Relaxed structures: Ti2CoCuAl4

Biaxial strain was applied to Ti2CoCuAl4 in the (11-20) plane. Positive strain is tensile. Indices refer to the conventional cell of the ordered crystal (R-3m). The atoms and the rest of the lattice relaxed, so that the only stress is the imposed one.

Ti2CoCuAl4 (R-3m), relaxed in PBEsol (VASP):
{"group": "R-3m", "cell": {"a": 4.316, "c": 20.688}, "sites": [["Al", "6c", 0, 0, 0.1152], ["Al", "6c", 0, 0, 0.3692], ["Co", "3a", 0, 0, 0], ["Cu", "3b", 0, 0, 0.5], ["Ti", "6c", 0, 0, 0.2392]]}

Ti2CoCuAl4 (R-3m), -1% biaxial strain in the (11-20) plane, relaxed in r2SCAN (VASP):
{"group": "C2/m", "cell": {"a": 7.43, "b": 4.393, "c": 7.272, "beta": 109.91}, "sites": [["Al", "4i", 0.1206, 0, 0.3435], ["Al", "4i", 0.1313, 0.5, 0.8922], ["Co", "2a", 0, 0, 0], ["Cu", "2d", 0, 0.5, 0.5], ["Ti", "4i", 0.2366, 0, 0.7159]]}

Ti2CoCuAl4 (R-3m), -1% biaxial strain in the (11-20) plane, relaxed in PBEsol (VASP):
{"group": "C2/m", "cell": {"a": 7.401, "b": 4.366, "c": 7.259, "beta": 109.87}, "sites": [["Al", "4i", 0.1199, 0, 0.3455], ["Al", "4i", 0.131, 0.5, 0.8912], ["Co", "2a", 0, 0, 0], ["Cu", "2d", 0, 0.5, 0.5], ["Ti", "4i", 0.2378, 0, 0.7179]]}

Ti2CoCuAl4 (R-3m), -0.5% biaxial strain in the (11-20) plane, relaxed in r2SCAN (VASP):
{"group": "C2/m", "cell": {"a": 7.467, "b": 4.364, "c": 7.309, "beta": 109.91}, "sites": [["Al", "4i", 0.1176, 0, 0.3435], ["Al", "4i", 0.1313, 0.5, 0.8928], ["Co", "2a", 0, 0, 0], ["Cu", "2d", 0, 0.5, 0.5], ["Ti", "4i", 0.2375, 0, 0.7157]]}

Ti2CoCuAl4 (R-3m), -0.5% biaxial strain in the (11-20) plane, relaxed in PBEsol (VASP):
{"group": "C2/m", "cell": {"a": 7.439, "b": 4.342, "c": 7.296, "beta": 109.87}, "sites": [["Al", "4i", 0.1176, 0, 0.3455], ["Al", "4i", 0.1309, 0.5, 0.8918], ["Co", "2a", 0, 0, 0], ["Cu", "2d", 0, 0.5, 0.5], ["Ti", "4i", 0.2385, 0, 0.7178]]}

Ti2CoCuAl4 (R-3m), +0.5% biaxial strain in the (11-20) plane, relaxed in r2SCAN (VASP):
{"group": "C2/m", "cell": {"a": 7.542, "b": 4.304, "c": 7.382, "beta": 109.91}, "sites": [["Al", "4i", 0.1115, 0, 0.3435], ["Al", "4i", 0.131, 0.5, 0.8939], ["Co", "2a", 0, 0, 0], ["Cu", "2d", 0, 0.5, 0.5], ["Ti", "4i", 0.2396, 0, 0.7155]]}

Ti2CoCuAl4 (R-3m), +0.5% biaxial strain in the (11-20) plane, relaxed in PBEsol (VASP):
{"group": "C2/m", "cell": {"a": 7.514, "b": 4.291, "c": 7.369, "beta": 109.87}, "sites": [["Al", "4i", 0.1127, 0, 0.3456], ["Al", "4i", 0.1306, 0.5, 0.8928], ["Co", "2a", 0, 0, 0], ["Cu", "2d", 0, 0.5, 0.5], ["Ti", "4i", 0.24, 0, 0.7176]]}

Ti2CoCuAl4 (R-3m), +1% biaxial strain in the (11-20) plane, relaxed in r2SCAN (VASP):
{"group": "C2/m", "cell": {"a": 7.58, "b": 4.277, "c": 7.419, "beta": 109.91}, "sites": [["Al", "4i", 0.1087, 0, 0.3435], ["Al", "4i", 0.1309, 0.5, 0.8943], ["Co", "2a", 0, 0, 0], ["Cu", "2d", 0, 0.5, 0.5], ["Ti", "4i", 0.2405, 0, 0.7154]]}

Ti2CoCuAl4 (R-3m), +1% biaxial strain in the (11-20) plane, relaxed in PBEsol (VASP):
{"group": "C2/m", "cell": {"a": 7.551, "b": 4.266, "c": 7.406, "beta": 109.87}, "sites": [["Al", "4i", 0.1102, 0, 0.3456], ["Al", "4i", 0.1305, 0.5, 0.8933], ["Co", "2a", 0, 0, 0], ["Cu", "2d", 0, 0.5, 0.5], ["Ti", "4i", 0.2409, 0, 0.7175]]}

Ti2CoCuAl4 (R-3m), +1% biaxial strain in the (11-20) plane, other dimensions held, relaxed in r2SCAN (VASP):
{"group": "C2/m", "cell": {"a": 7.58, "b": 4.333, "c": 7.419, "beta": 109.91}, "sites": [["Al", "4i", 0.1116, 0, 0.3429], ["Al", "4i", 0.1311, 0.5, 0.8942], ["Co", "2a", 0, 0, 0], ["Cu", "2d", 0, 0.5, 0.5], ["Ti", "4i", 0.2393, 0, 0.715]]}

Ti2CoCuAl4 (R-3m), +1% biaxial strain in the (11-20) plane, other dimensions held, relaxed in PBEsol (VASP):
{"group": "C2/m", "cell": {"a": 7.551, "b": 4.316, "c": 7.406, "beta": 109.87}, "sites": [["Al", "4i", 0.1126, 0, 0.345], ["Al", "4i", 0.1307, 0.5, 0.893], ["Co", "2a", 0, 0, 0], ["Cu", "2d", 0, 0.5, 0.5], ["Ti", "4i", 0.2399, 0, 0.7172]]}
